Relaxed structures: Mg2Cd4S3Se3

In Mg2Cd4S3Se3, one Se atom in 12 (next to 4 Cd) was replaced by Br, Te or I. All runs used one cell of 48 atoms, in which the atoms and the lattice relaxed.

Mg2Cd4S3Se3 (P3m1), relaxed in r2SCAN+D3(BJ)-ATM:
{"group": "P3m1", "cell": {"a": 4.19, "c": 20.429}, "sites": [["Cd", "1a", 0, 0, 0.5062], ["Cd", "1c", "2/3", "1/3", 0.0003], ["Cd", "1c", "2/3", "1/3", 0.3286], ["Cd", "1c", "2/3", "1/3", 0.6698], ["Mg", "1a", 0, 0, 0.1698], ["Mg", "1a", 0, 0, 0.8259], ["S", "1a", 0, 0, 0.2893], ["S", "1a", 0, 0, 0.6304], ["S", "1c", "2/3", "1/3", 0.7942], ["Se", "1a", 0, 0, 0.9517], ["Se", "1c", "2/3", "1/3", 0.1296], ["Se", "1c", "2/3", "1/3", 0.4582]]}

Br substituting for Se (next to 4 Cd) in Mg2Cd4S3Se3 (P3m1), 1 in 12, relaxed in r2SCAN:
{"group": "P3m1", "cell": {"a": 8.433, "c": 20.67}, "sites": [["Br", "1a", 0, 0, 0.5451], ["Cd", "1a", 0, 0, 0.3284], ["Cd", "1a", 0, 0, 0.6868], ["Cd", "1a", 0, 0, 0.9988], ["Cd", "1c", "2/3", "1/3", 0.4888], ["Cd", "3d", 0.0001, 0.5, 0.0004], ["Cd", "3d", 0.0003, 0.5002, 0.3276], ["Cd", "3d", 0.1783, 0.3566, 0.4901], ["Cd", "3d", 0.5015, 0.003, 0.6731], ["Mg", "1c", "2/3", "1/3", 0.1728], ["Mg", "1c", "2/3", "1/3", 0.8322], ["Mg", "3d", 0.1665, 0.333, 0.1725], ["Mg", "3d", 0.1679, 0.3357, 0.8319], ["S", "1a", 0, 0, 0.2048], ["S", "1c", "2/3", "1/3", 0.3667], ["S", "1c", "2/3", "1/3", 0.7133], ["S", "3d", 0.0004, 0.5002, 0.204], ["S", "3d", 0.1665, 0.3331, 0.3684], ["S", "3d", 0.1686, 0.3372, 0.7124], ["Se", "1a", 0, 0, 0.8696], ["Se", "1c", "2/3", "1/3", 0.0478], ["Se", "3d", 0.1661, 0.3323, 0.0474], ["Se", "3d", 0.5001, 0.0002, 0.8717], ["Se", "3d", 0.5027, 0.0054, 0.5434]]}

Br substituting for Se (next to 4 Cd) in Mg2Cd4S3Se3 (P3m1), 1 in 12, relaxed in PBEsol:
{"group": "P3m1", "cell": {"a": 8.389, "c": 20.472}, "sites": [["Br", "1a", 0, 0, 0.5438], ["Cd", "1a", 0, 0, 0.3295], ["Cd", "1a", 0, 0, 0.6868], ["Cd", "1a", 0, 0, 0.9989], ["Cd", "1c", "2/3", "1/3", 0.4883], ["Cd", "3d", 0, 0.5, 0.0008], ["Cd", "3d", 0.0007, 0.5004, 0.3284], ["Cd", "3d", 0.1783, 0.3566, 0.4903], ["Cd", "3d", 0.5015, 0.003, 0.673], ["Mg", "1c", "2/3", "1/3", 0.174], ["Mg", "1c", "2/3", "1/3", 0.8317], ["Mg", "3d", 0.1664, 0.3328, 0.1734], ["Mg", "3d", 0.1679, 0.3358, 0.8312], ["S", "1a", 0, 0, 0.2058], ["S", "1c", "2/3", "1/3", 0.3662], ["S", "1c", "2/3", "1/3", 0.7117], ["S", "3d", 0.0006, 0.5003, 0.2048], ["S", "3d", 0.1666, 0.3332, 0.3686], ["S", "3d", 0.1687, 0.3374, 0.7106], ["Se", "1a", 0, 0, 0.8697], ["Se", "1c", "2/3", "1/3", 0.0478], ["Se", "3d", 0.1661, 0.3321, 0.0472], ["Se", "3d", 0.5001, 0.0002, 0.872], ["Se", "3d", 0.5031, 0.0062, 0.5428]]}

Br substituting for Se (next to 4 Cd) in Mg2Cd4S3Se3 (P3m1), 1 in 12, relaxed in r2SCAN+D3(BJ)-ATM:
{"group": "P3m1", "cell": {"a": 8.396, "c": 20.593}, "sites": [["Br", "1a", 0, 0, 0.5456], ["Cd", "1a", 0, 0, 0.3283], ["Cd", "1a", 0, 0, 0.6867], ["Cd", "1a", 0, 0, 0.9986], ["Cd", "1c", "2/3", "1/3", 0.4885], ["Cd", "3d", 0.0001, 0.5, 0.0004], ["Cd", "3d", 0.0006, 0.5003, 0.3274], ["Cd", "3d", 0.178, 0.356, 0.4902], ["Cd", "3d", 0.5016, 0.0032, 0.6731], ["Mg", "1c", "2/3", "1/3", 0.173], ["Mg", "1c", "2/3", "1/3", 0.8323], ["Mg", "3d", 0.1665, 0.3329, 0.1726], ["Mg", "3d", 0.1679, 0.3358, 0.8318], ["S", "1a", 0, 0, 0.2046], ["S", "1c", "2/3", "1/3", 0.3664], ["S", "1c", "2/3", "1/3", 0.7135], ["S", "3d", 0.0005, 0.5002, 0.2038], ["S", "3d", 0.1665, 0.333, 0.3684], ["S", "3d", 0.1687, 0.3374, 0.7124], ["Se", "1a", 0, 0, 0.8695], ["Se", "1c", "2/3", "1/3", 0.048], ["Se", "3d", 0.1661, 0.3321, 0.0476], ["Se", "3d", 0.5001, 0.0002, 0.8717], ["Se", "3d", 0.5029, 0.0057, 0.5435]]}

Te substituting for Se (next to 4 Cd) in Mg2Cd4S3Se3 (P3m1), 1 in 12, relaxed in r2SCAN:
{"group": "P3m1", "cell": {"a": 8.44, "c": 20.577}, "sites": [["Cd", "1a", 0, 0, 0.3304], ["Cd", "1a", 0, 0, 0.6804], ["Cd", "1a", 0, 0, 0.9995], ["Cd", "1c", "2/3", "1/3", 0.4936], ["Cd", "3d", 0.0004, 0.5002, 0.6714], ["Cd", "3d", 0.1725, 0.345, 0.4907], ["Cd", "3d", 0.5, 0.0001, 0.0005], ["Cd", "3d", 0.5009, 0.0017, 0.3285], ["Mg", "1c", "2/3", "1/3", 0.1732], ["Mg", "1c", "2/3", "1/3", 0.8301], ["Mg", "3d", 0.1663, 0.3327, 0.1737], ["Mg", "3d", 0.1678, 0.3355, 0.8321], ["S", "1a", 0, 0, 0.2059], ["S", "1c", "2/3", "1/3", 0.3692], ["S", "1c", "2/3", "1/3", 0.7105], ["S", "3d", 0.1677, 0.3354, 0.3672], ["S", "3d", 0.1688, 0.3376, 0.713], ["S", "3d", 0.5002, 0.0004, 0.2046], ["Se", "1a", 0, 0, 0.8704], ["Se", "1c", "2/3", "1/3", 0.0481], ["Se", "3d", 0.1664, 0.3327, 0.0481], ["Se", "3d", 0.5003, 0.0005, 0.5417], ["Se", "3d", 0.5007, 0.0014, 0.8716], ["Te", "1a", 0, 0, 0.544]]}

Te substituting for Se (next to 4 Cd) in Mg2Cd4S3Se3 (P3m1), 1 in 12, relaxed in PBEsol:
{"group": "P3m1", "cell": {"a": 8.389, "c": 20.408}, "sites": [["Cd", "1a", 0, 0, 0.3311], ["Cd", "1a", 0, 0, 0.68], ["Cd", "1a", 0, 0, 0.9997], ["Cd", "1c", "2/3", "1/3", 0.4932], ["Cd", "3d", 0.0004, 0.5002, 0.6709], ["Cd", "3d", 0.1724, 0.3449, 0.4906], ["Cd", "3d", 0.5, 0.0001, 0.0009], ["Cd", "3d", 0.5008, 0.0016, 0.329], ["Mg", "1c", "2/3", "1/3", 0.1741], ["Mg", "1c", "2/3", "1/3", 0.8296], ["Mg", "3d", 0.1663, 0.3326, 0.1745], ["Mg", "3d", 0.1678, 0.3357, 0.8317], ["S", "1a", 0, 0, 0.2067], ["S", "1c", "2/3", "1/3", 0.3691], ["S", "1c", "2/3", "1/3", 0.7091], ["S", "3d", 0.1677, 0.3354, 0.3672], ["S", "3d", 0.1688, 0.3376, 0.7117], ["S", "3d", 0.5002, 0.0003, 0.2053], ["Se", "1a", 0, 0, 0.8707], ["Se", "1c", "2/3", "1/3", 0.048], ["Se", "3d", 0.1663, 0.3326, 0.0479], ["Se", "3d", 0.5004, 0.0007, 0.5412], ["Se", "3d", 0.5008, 0.0016, 0.872], ["Te", "1a", 0, 0, 0.5437]]}

Te substituting for Se (next to 4 Cd) in Mg2Cd4S3Se3 (P3m1), 1 in 12, relaxed in r2SCAN+D3(BJ)-ATM:
{"group": "P3m1", "cell": {"a": 8.403, "c": 20.495}, "sites": [["Cd", "1a", 0, 0, 0.3303], ["Cd", "1a", 0, 0, 0.6807], ["Cd", "1a", 0, 0, 0.9994], ["Cd", "1c", "2/3", "1/3", 0.4935], ["Cd", "3d", 0.0004, 0.5002, 0.6714], ["Cd", "3d", 0.1724, 0.3449, 0.4905], ["Cd", "3d", 0.5, 0, 0.0005], ["Cd", "3d", 0.5009, 0.0018, 0.3284], ["Mg", "1c", "2/3", "1/3", 0.1733], ["Mg", "1c", "2/3", "1/3", 0.8301], ["Mg", "3d", 0.1663, 0.3326, 0.1737], ["Mg", "3d", 0.1678, 0.3356, 0.8321], ["S", "1a", 0, 0, 0.2058], ["S", "1c", "2/3", "1/3", 0.3692], ["S", "1c", "2/3", "1/3", 0.7105], ["S", "3d", 0.1677, 0.3354, 0.3671], ["S", "3d", 0.1689, 0.3377, 0.7131], ["S", "3d", 0.5002, 0.0004, 0.2045], ["Se", "1a", 0, 0, 0.8703], ["Se", "1c", "2/3", "1/3", 0.0482], ["Se", "3d", 0.1663, 0.3327, 0.0482], ["Se", "3d", 0.5003, 0.0005, 0.5417], ["Se", "3d", 0.5007, 0.0015, 0.8716], ["Te", "1a", 0, 0, 0.5443]]}

I substituting for Se (next to 4 Cd) in Mg2Cd4S3Se3 (P3m1), 1 in 12, relaxed in r2SCAN:
{"group": "P3m1", "cell": {"a": 8.452, "c": 20.719}, "sites": [["Cd", "1a", 0, 0, 0.3279], ["Cd", "1a", 0, 0, 0.6947], ["Cd", "1a", 0, 0, 0.9987], ["Cd", "1c", "2/3", "1/3", 0.4883], ["Cd", "3d", 0.1849, 0.3699, 0.4875], ["Cd", "3d", 0.5, 0.0001, 0.001], ["Cd", "3d", 0.5003, 0.0007, 0.3264], ["Cd", "3d", 0.5014, 0.0029, 0.6735], ["I", "1a", 0, 0, 0.5458], ["Mg", "1c", "2/3", "1/3", 0.1724], ["Mg", "1c", "2/3", "1/3", 0.8323], ["Mg", "3d", 0.1663, 0.3327, 0.1721], ["Mg", "3d", 0.1687, 0.3374, 0.8331], ["S", "1a", 0, 0, 0.2042], ["S", "1c", "2/3", "1/3", 0.3662], ["S", "1c", "2/3", "1/3", 0.7135], ["S", "3d", 0.0003, 0.5002, 0.2031], ["S", "3d", 0.1671, 0.3342, 0.3667], ["S", "3d", 0.1697, 0.3394, 0.7141], ["Se", "1a", 0, 0, 0.8695], ["Se", "1c", "2/3", "1/3", 0.0478], ["Se", "3d", 0.166, 0.3319, 0.0472], ["Se", "3d", 0.5006, 0.0011, 0.8725], ["Se", "3d", 0.5031, 0.0062, 0.5436]]}

I substituting for Se (next to 4 Cd) in Mg2Cd4S3Se3 (P3m1), 1 in 12, relaxed in PBEsol:
{"group": "P3m1", "cell": {"a": 8.409, "c": 20.497}, "sites": [["Cd", "1a", 0, 0, 0.3293], ["Cd", "1a", 0, 0, 0.696], ["Cd", "1a", 0, 0, 0.9987], ["Cd", "1c", "2/3", "1/3", 0.4875], ["Cd", "3d", 0.1835, 0.3669, 0.4879], ["Cd", "3d", 0.5, 0, 0.3274], ["Cd", "3d", 0.5001, 0.0002, 0.0013], ["Cd", "3d", 0.5013, 0.0025, 0.6732], ["I", "1a", 0, 0, 0.5459], ["Mg", "1c", "2/3", "1/3", 0.1738], ["Mg", "1c", "2/3", "1/3", 0.8313], ["Mg", "3d", 0.1662, 0.3325, 0.1731], ["Mg", "3d", 0.1689, 0.3379, 0.8324], ["S", "1a", 0, 0, 0.2054], ["S", "1c", "2/3", "1/3", 0.3655], ["S", "1c", "2/3", "1/3", 0.7112], ["S", "3d", 0.0005, 0.5003, 0.204], ["S", "3d", 0.1672, 0.3343, 0.3669], ["S", "3d", 0.17, 0.3401, 0.7121], ["Se", "1a", 0, 0, 0.8692], ["Se", "1c", "2/3", "1/3", 0.0479], ["Se", "3d", 0.1659, 0.3318, 0.047], ["Se", "3d", 0.5008, 0.0015, 0.8727], ["Se", "3d", 0.5034, 0.0067, 0.5426]]}

I substituting for Se (next to 4 Cd) in Mg2Cd4S3Se3 (P3m1), 1 in 12, relaxed in r2SCAN+D3(BJ)-ATM:
{"group": "P3m1", "cell": {"a": 8.414, "c": 20.639}, "sites": [["Cd", "1a", 0, 0, 0.3278], ["Cd", "1a", 0, 0, 0.6943], ["Cd", "1a", 0, 0, 0.9985], ["Cd", "1c", "2/3", "1/3", 0.488], ["Cd", "3d", 0, 0.5, 0.0009], ["Cd", "3d", 0.1851, 0.3702, 0.4875], ["Cd", "3d", 0.5002, 0.0004, 0.3263], ["Cd", "3d", 0.5015, 0.0031, 0.6736], ["I", "1a", 0, 0, 0.546], ["Mg", "1c", "2/3", "1/3", 0.1725], ["Mg", "1c", "2/3", "1/3", 0.8325], ["Mg", "3d", 0.1663, 0.3326, 0.1722], ["Mg", "3d", 0.1687, 0.3374, 0.8331], ["S", "1a", 0, 0, 0.2041], ["S", "1c", "2/3", "1/3", 0.3659], ["S", "1c", "2/3", "1/3", 0.7138], ["S", "3d", 0.0004, 0.5002, 0.203], ["S", "3d", 0.167, 0.334, 0.3667], ["S", "3d", 0.1698, 0.3396, 0.7141], ["Se", "1a", 0, 0, 0.8694], ["Se", "1c", "2/3", "1/3", 0.048], ["Se", "3d", 0.1659, 0.3318, 0.0474], ["Se", "3d", 0.5005, 0.0011, 0.8725], ["Se", "3d", 0.5034, 0.0067, 0.5438]]}
